Relaxed structures: SrIn6Ga2

In SrIn6Ga2, one Ga atom in 8 was replaced by Al, Ge or Pb. All runs used one cell of 36 atoms, in which the atoms and the lattice relaxed.

SrIn6Ga2 (P4/mmm), relaxed in r2SCAN:
{"group": "P4/mmm", "cell": {"a": 4.555, "c": 11.087}, "sites": [["Ga", "2h", 0.5, 0.5, 0.1122], ["In", "1b", 0, 0, 0.5], ["In", "1d", 0.5, 0.5, 0.5], ["In", "4i", 0, 0.5, 0.2712], ["Sr", "1a", 0, 0, 0]]}

SrIn6Ga2 (P4/mmm), relaxed in PBEsol:
{"group": "P4/mmm", "cell": {"a": 4.519, "c": 10.985}, "sites": [["Ga", "2h", 0.5, 0.5, 0.1128], ["In", "1b", 0, 0, 0.5], ["In", "1d", 0.5, 0.5, 0.5], ["In", "4i", 0, 0.5, 0.2725], ["Sr", "1a", 0, 0, 0]]}

SrIn6Ga2 (P4/mmm), relaxed in HSE06:
{"group": "P4/mmm", "cell": {"a": 4.585, "c": 11.103}, "sites": [["Ga", "2h", 0.5, 0.5, 0.1133], ["In", "1b", 0, 0, 0.5], ["In", "1d", 0.5, 0.5, 0.5], ["In", "4i", 0, 0.5, 0.2721], ["Sr", "1a", 0, 0, 0]]}

Al substituting for Ga in SrIn6Ga2 (P4/mmm), 1 in 8, relaxed in r2SCAN:
{"group": "I4mm", "cell": {"a": 9.13, "c": 22.089}, "sites": [["Al", "2a", 0, 0, 0.3091], ["Ga", "2a", 0, 0, 0.1956], ["Ga", "2a", 0, 0, 0.693], ["Ga", "2a", 0, 0, 0.806], ["Ga", "4b", 0, 0.5, 0.193], ["Ga", "4b", 0, 0.5, 0.3057], ["In", "2a", 0, 0, 0.4994], ["In", "2a", 0, 0, 0.9993], ["In", "4b", 0, 0.5, 0.4999], ["In", "8c", 0.25, 0.25, 0.0006], ["In", "8d", 0, 0.2482, 0.1148], ["In", "8d", 0, 0.2501, 0.8855], ["In", "8d", 0, 0.2504, 0.6138], ["In", "8d", 0, 0.2525, 0.386], ["Sr", "8c", 0.249, 0.249, 0.7495]]}

Al substituting for Ga in SrIn6Ga2 (P4/mmm), 1 in 8, relaxed in PBEsol:
{"group": "I4mm", "cell": {"a": 9.058, "c": 21.894}, "sites": [["Al", "2a", 0, 0, 0.3089], ["Ga", "2a", 0, 0, 0.1949], ["Ga", "2a", 0, 0, 0.693], ["Ga", "2a", 0, 0, 0.8064], ["Ga", "4b", 0, 0.5, 0.1929], ["Ga", "4b", 0, 0.5, 0.3061], ["In", "2a", 0, 0, 0.4995], ["In", "2a", 0, 0, 0.9995], ["In", "4b", 0, 0.5, 0.0002], ["In", "8c", 0.2499, 0.2499, 0.0002], ["In", "8d", 0, 0.2486, 0.114], ["In", "8d", 0, 0.2501, 0.8862], ["In", "8d", 0, 0.2502, 0.6132], ["In", "8d", 0, 0.2522, 0.3866], ["Sr", "8c", 0.2491, 0.2491, 0.7496]]}

Al substituting for Ga in SrIn6Ga2 (P4/mmm), 1 in 8, relaxed in HSE06:
{"group": "I4mm", "cell": {"a": 9.185, "c": 22.151}, "sites": [["Al", "2a", 0, 0, 0.3089], ["Ga", "2a", 0, 0, 0.1948], ["Ga", "2a", 0, 0, 0.6928], ["Ga", "2a", 0, 0, 0.8067], ["Ga", "4b", 0, 0.5, 0.1927], ["Ga", "4b", 0, 0.5, 0.3063], ["In", "2a", 0, 0, 0.4994], ["In", "2a", 0, 0, 0.9995], ["In", "4b", 0, 0.5, 0.5], ["In", "8c", 0.25, 0.25, 0.5004], ["In", "8d", 0, 0.2485, 0.1142], ["In", "8d", 0, 0.2502, 0.886], ["In", "8d", 0, 0.2503, 0.6135], ["In", "8d", 0, 0.2518, 0.3862], ["Sr", "8c", 0.2495, 0.2495, 0.7496]]}

Ge substituting for Ga in SrIn6Ga2 (P4/mmm), 1 in 8, relaxed in r2SCAN:
{"group": "I4mm", "cell": {"a": 9.047, "c": 22.578}, "sites": [["Ga", "2a", 0, 0, 0.1876], ["Ga", "2a", 0, 0, 0.6969], ["Ga", "2a", 0, 0, 0.807], ["Ga", "4b", 0, 0.5, 0.1951], ["Ga", "4b", 0, 0.5, 0.3059], ["Ge", "2a", 0, 0, 0.2975], ["In", "2a", 0, 0, 0.5012], ["In", "2a", 0, 0, 0.9962], ["In", "4b", 0, 0.5, 0.4986], ["In", "8c", 0.2499, 0.2499, 0.5032], ["In", "8d", 0, 0.2468, 0.3848], ["In", "8d", 0, 0.2482, 0.6175], ["In", "8d", 0, 0.2509, 0.8849], ["In", "8d", 0, 0.2541, 0.1131], ["Sr", "8c", 0.2476, 0.2476, 0.25]]}

Ge substituting for Ga in SrIn6Ga2 (P4/mmm), 1 in 8, relaxed in PBEsol:
{"group": "I4mm", "cell": {"a": 8.984, "c": 22.31}, "sites": [["Ga", "2a", 0, 0, 0.1893], ["Ga", "2a", 0, 0, 0.6954], ["Ga", "2a", 0, 0, 0.8066], ["Ga", "4b", 0, 0.5, 0.1947], ["Ga", "4b", 0, 0.5, 0.3063], ["Ge", "2a", 0, 0, 0.3003], ["In", "2a", 0, 0, 0.5014], ["In", "2a", 0, 0, 0.9989], ["In", "4b", 0, 0.5, 0.5], ["In", "8c", 0.2498, 0.2498, 0.001], ["In", "8d", 0, 0.2481, 0.3862], ["In", "8d", 0, 0.2491, 0.6154], ["In", "8d", 0, 0.2503, 0.8858], ["In", "8d", 0, 0.2527, 0.113], ["Sr", "8c", 0.2482, 0.2482, 0.2502]]}

Ge substituting for Ga in SrIn6Ga2 (P4/mmm), 1 in 8, relaxed in HSE06:
{"group": "I4mm", "cell": {"a": 9.101, "c": 22.645}, "sites": [["Ga", "2a", 0, 0, 0.1884], ["Ga", "2a", 0, 0, 0.6962], ["Ga", "2a", 0, 0, 0.8073], ["Ga", "4b", 0, 0.5, 0.1947], ["Ga", "4b", 0, 0.5, 0.3064], ["Ge", "2a", 0, 0, 0.2989], ["In", "2a", 0, 0, 0.5018], ["In", "2a", 0, 0, 0.9983], ["In", "4b", 0, 0.5, 0.5], ["In", "8c", 0.25, 0.25, 0.5013], ["In", "8d", 0, 0.2469, 0.3851], ["In", "8d", 0, 0.2485, 0.6165], ["In", "8d", 0, 0.2507, 0.8855], ["In", "8d", 0, 0.2533, 0.1131], ["Sr", "8c", 0.2477, 0.2477, 0.2502]]}

Pb substituting for Ga in SrIn6Ga2 (P4/mmm), 1 in 8, relaxed in r2SCAN:
{"group": "I4mm", "cell": {"a": 9.091, "c": 22.833}, "sites": [["Ga", "2a", 0, 0, 0.1831], ["Ga", "2a", 0, 0, 0.6926], ["Ga", "2a", 0, 0, 0.8015], ["Ga", "4b", 0, 0.5, 0.1947], ["Ga", "4b", 0, 0.5, 0.3048], ["In", "2a", 0, 0, 0.4991], ["In", "2a", 0, 0, 0.9844], ["In", "4b", 0, 0.5, 0.4976], ["In", "8c", 0.2471, 0.2471, 0.0104], ["In", "8d", 0, 0.248, 0.8796], ["In", "8d", 0, 0.2491, 0.6162], ["In", "8d", 0, 0.2562, 0.1136], ["In", "8d", 0, 0.2598, 0.3931], ["Pb", "2a", 0, 0, 0.3039], ["Sr", "8c", 0.2478, 0.2478, 0.7474]]}

Pb substituting for Ga in SrIn6Ga2 (P4/mmm), 1 in 8, relaxed in PBEsol:
{"group": "I4mm", "cell": {"a": 9.031, "c": 22.466}, "sites": [["Ga", "2a", 0, 0, 0.1825], ["Ga", "2a", 0, 0, 0.6933], ["Ga", "2a", 0, 0, 0.8038], ["Ga", "4b", 0, 0.5, 0.1946], ["Ga", "4b", 0, 0.5, 0.3061], ["In", "2a", 0, 0, 0.5032], ["In", "2a", 0, 0, 0.9941], ["In", "4b", 0, 0.5, 0.0022], ["In", "8c", 0.2473, 0.2473, 0.002], ["In", "8d", 0, 0.2478, 0.8831], ["In", "8d", 0, 0.2489, 0.615], ["In", "8d", 0, 0.256, 0.1116], ["In", "8d", 0, 0.2597, 0.3935], ["Pb", "2a", 0, 0, 0.3041], ["Sr", "8c", 0.2471, 0.2471, 0.748]]}

Pb substituting for Ga in SrIn6Ga2 (P4/mmm), 1 in 8, relaxed in HSE06:
{"group": "I4mm", "cell": {"a": 9.166, "c": 22.737}, "sites": [["Ga", "2a", 0, 0, 0.1823], ["Ga", "2a", 0, 0, 0.6932], ["Ga", "2a", 0, 0, 0.804], ["Ga", "4b", 0, 0.5, 0.1945], ["Ga", "4b", 0, 0.5, 0.3063], ["In", "2a", 0, 0, 0.503], ["In", "2a", 0, 0, 0.9926], ["In", "4b", 0, 0.5, 0.0019], ["In", "8c", 0.2473, 0.2473, 0.0028], ["In", "8d", 0, 0.248, 0.8826], ["In", "8d", 0, 0.2488, 0.6154], ["In", "8d", 0, 0.2562, 0.112], ["In", "8d", 0, 0.2594, 0.393], ["Pb", "2a", 0, 0, 0.304], ["Sr", "8c", 0.2475, 0.2475, 0.7482]]}
